Relaxed structures: MgZn2Te3

Films of MgZn2Te3 with (100) faces were cut to different thicknesses. Each has the bulk's composition, and bare surfaces. Indices refer to the conventional cell of the ordered crystal (Imm2). On the cubic axes of the simpler crystal in which Mg and Zn aren't told apart, (100) is of the type {110}. The in-plane lattice was held at the bulk's, and all atoms relaxed.

MgZn2Te3 (Imm2), relaxed in r2SCAN+D3(BJ):
{"group": "Imm2", "cell": {"a": 4.365, "b": 13.144, "c": 6.215}, "sites": [["Mg", "2b", 0, 0.5, 0.5005], ["Te", "2a", 0, 0, 0.7301], ["Te", "4d", 0, 0.3276, 0.7593], ["Zn", "4d", 0, 0.1688, 0.5004]]}

The (100) surface of MgZn2Te3 (Imm2), 4.4 Å film, relaxed in r2SCAN:
12
Lattice="6.2523 0 0 0 13.2237 0 0 0 15.1784" pbc="T T F"
Te 4.874 2.306 6.272
Te 5.062 6.612 6.293
Te 4.874 10.917 6.272
Mg 5.964 0 7.299
Zn 6.025 4.406 7.276
Zn 6.025 8.818 7.276
Zn 2.899 2.206 7.903
Mg 2.838 6.612 7.88
Zn 2.899 11.018 7.903
Te 1.936 0 8.885
Te 1.748 4.306 8.906
Te 1.748 8.918 8.906

The (100) surface of MgZn2Te3 (Imm2), 4.4 Å film, relaxed in PBEsol:
12
Lattice="6.2162 0 0 0 13.1366 0 0 0 15.1784" pbc="T T F"
Te 4.843 2.299 6.263
Te 5.046 6.568 6.284
Te 4.843 10.837 6.263
Mg 5.919 0 7.321
Zn 5.992 4.377 7.286
Zn 5.992 8.759 7.286
Zn 2.884 2.191 7.893
Mg 2.811 6.568 7.858
Zn 2.884 10.945 7.893
Te 1.938 0 8.894
Te 1.735 4.269 8.915
Te 1.735 8.867 8.915

The (100) surface of MgZn2Te3 (Imm2), 6.5 Å film, relaxed in r2SCAN:
18
Lattice="6.2523 0 0 0 13.2237 0 0 0 17.3563" pbc="T T F"
Te 4.655 2.307 6.345
Te 4.819 6.612 6.274
Te 4.655 10.916 6.345
Mg 6.041 0 6.856
Zn 5.983 4.429 6.991
Zn 5.983 8.795 6.991
Te 1.861 0 8.678
Zn 3.399 2.208 8.678
Te 1.714 4.331 8.678
Mg 3.36 6.612 8.678
Te 1.714 8.893 8.678
Zn 3.399 11.016 8.678
Zn 5.983 4.429 10.366
Zn 5.983 8.795 10.366
Mg 6.041 0 10.501
Te 4.655 2.307 11.012
Te 4.655 10.916 11.012
Te 4.819 6.612 11.083

The (100) surface of MgZn2Te3 (Imm2), 6.5 Å film, relaxed in PBEsol:
18
Lattice="6.2162 0 0 0 13.1366 0 0 0 17.3563" pbc="T T F"
Te 4.796 6.568 6.269
Te 4.61 2.305 6.352
Te 4.61 10.832 6.352
Mg 5.99 0 6.887
Zn 5.949 4.401 7.016
Zn 5.949 8.735 7.016
Te 1.872 0 8.678
Zn 3.389 2.194 8.678
Te 1.716 4.296 8.678
Mg 3.368 6.568 8.678
Te 1.716 8.84 8.678
Zn 3.389 10.943 8.678
Zn 5.949 4.401 10.341
Zn 5.949 8.735 10.341
Mg 5.99 0 10.47
Te 4.61 2.305 11.005
Te 4.61 10.832 11.005
Te 4.796 6.568 11.087

The (100) surface of MgZn2Te3 (Imm2), 8.7 Å film, relaxed in r2SCAN:
24
Lattice="6.2523 0 0 0 13.2237 0 0 0 19.5342" pbc="T T F"
Te 4.872 6.612 6.198
Te 4.637 2.325 6.298
Te 4.637 10.899 6.298
Mg 5.904 0 7.01
Zn 5.942 4.424 7.065
Zn 5.942 8.8 7.065
Zn 3.274 2.225 8.534
Mg 3.304 6.612 8.482
Zn 3.274 10.998 8.534
Te 1.799 0 8.719
Te 1.655 4.346 8.757
Te 1.655 8.878 8.757
Te 4.781 2.266 10.777
Te 4.925 6.612 10.816
Te 4.781 10.958 10.777
Zn 0.148 4.387 11
Zn 0.148 8.837 11
Mg 0.178 0 11.053
Zn 2.815 2.188 12.47
Mg 2.777 6.612 12.524
Zn 2.815 11.036 12.47
Te 1.511 4.287 13.236
Te 1.511 8.937 13.236
Te 1.746 0 13.336

The (100) surface of MgZn2Te3 (Imm2), 8.7 Å film, relaxed in PBEsol:
24
Lattice="6.2162 0 0 0 13.1366 0 0 0 19.5342" pbc="T T F"
Te 4.863 6.568 6.191
Te 4.597 2.323 6.312
Te 4.597 10.814 6.312
Mg 5.829 0 7.093
Zn 5.909 4.396 7.097
Zn 5.909 8.74 7.097
Zn 3.255 2.216 8.538
Mg 3.303 6.568 8.469
Zn 3.255 10.921 8.538
Te 1.808 0 8.741
Te 1.649 4.316 8.779
Te 1.649 8.821 8.779
Te 4.757 2.253 10.755
Te 4.916 6.568 10.794
Te 4.757 10.884 10.755
Zn 0.147 4.352 10.996
Zn 0.147 8.784 10.996
Mg 0.195 0 11.065
Zn 2.801 2.172 12.437
Mg 2.721 6.568 12.441
Zn 2.801 10.965 12.437
Te 1.489 4.246 13.222
Te 1.489 8.891 13.222
Te 1.755 0 13.343

The (100) surface of MgZn2Te3 (Imm2), 10.9 Å film, relaxed in r2SCAN:
30
Lattice="6.2523 0 0 0 13.2237 0 0 0 21.7122" pbc="T T F"
Te 4.809 6.612 6.213
Te 4.595 2.325 6.321
Te 4.595 10.899 6.321
Mg 5.898 0 6.935
Zn 5.91 4.428 7.029
Zn 5.91 8.795 7.029
Mg 3.27 6.612 8.531
Te 1.803 0 8.622
Zn 3.271 2.231 8.593
Zn 3.271 10.993 8.593
Te 1.635 4.341 8.699
Te 1.635 8.883 8.699
Mg 0.145 0 10.856
Te 4.728 2.272 10.856
Zn 0.09 4.399 10.856
Te 4.863 6.612 10.856
Zn 0.09 8.825 10.856
Te 4.728 10.952 10.856
Te 1.635 4.341 13.013
Te 1.635 8.883 13.013
Te 1.803 0 13.09
Zn 3.271 2.231 13.12
Zn 3.271 10.993 13.12
Mg 3.27 6.612 13.182
Zn 5.91 4.428 14.684
Zn 5.91 8.795 14.684
Mg 5.898 0 14.778
Te 4.595 2.325 15.392
Te 4.595 10.899 15.392
Te 4.809 6.612 15.5

The (100) surface of MgZn2Te3 (Imm2), 10.9 Å film, relaxed in PBEsol:
30
Lattice="6.2162 0 0 0 13.1366 0 0 0 21.7122" pbc="T T F"
Te 4.791 6.568 6.22
Te 4.549 2.323 6.345
Te 4.549 10.814 6.345
Mg 5.832 0 7.004
Zn 5.876 4.4 7.066
Zn 5.876 8.737 7.066
Mg 3.265 6.568 8.536
Te 1.815 0 8.636
Zn 3.257 2.221 8.613
Zn 3.257 10.915 8.613
Te 1.629 4.308 8.721
Te 1.629 8.829 8.721
Mg 0.154 0 10.856
Te 4.7 2.264 10.856
Zn 0.09 4.371 10.856
Te 4.845 6.568 10.856
Zn 0.09 8.765 10.856
Te 4.7 10.873 10.856
Te 1.629 4.308 12.991
Te 1.629 8.829 12.991
Te 1.815 0 13.077
Zn 3.257 2.221 13.099
Zn 3.257 10.915 13.099
Mg 3.265 6.568 13.177
Zn 5.876 4.4 14.647
Zn 5.876 8.737 14.647
Mg 5.832 0 14.708
Te 4.549 2.323 15.367
Te 4.549 10.814 15.367
Te 4.791 6.568 15.492

The (100) surface of MgZn2Te3 (Imm2), 10.9 Å film, relaxed in r2SCAN+D3(BJ):
30
Lattice="6.2174 0 0 0 13.1422 0 0 0 21.7122" pbc="T T F"
Te 4.778 6.571 6.214
Te 4.56 2.31 6.324
Te 4.56 10.833 6.324
Mg 5.867 0 6.946
Zn 5.879 4.399 7.039
Zn 5.879 8.743 7.039
Mg 3.258 6.571 8.534
Te 1.793 0 8.635
Zn 3.258 2.217 8.602
Zn 3.258 10.925 8.602
Te 1.628 4.316 8.709
Te 1.628 8.827 8.709
Mg 0.144 0 10.856
Te 4.703 2.257 10.856
Zn 0.091 4.374 10.856
Te 4.831 6.571 10.856
Zn 0.091 8.768 10.856
Te 4.703 10.885 10.856
Te 1.628 4.316 13.003
Te 1.628 8.827 13.003
Te 1.793 0 13.077
Zn 3.258 2.217 13.11
Zn 3.258 10.925 13.11
Mg 3.258 6.571 13.179
Zn 5.879 4.399 14.673
Zn 5.879 8.743 14.673
Mg 5.867 0 14.767
Te 4.56 2.31 15.388
Te 4.56 10.833 15.388
Te 4.778 6.571 15.498
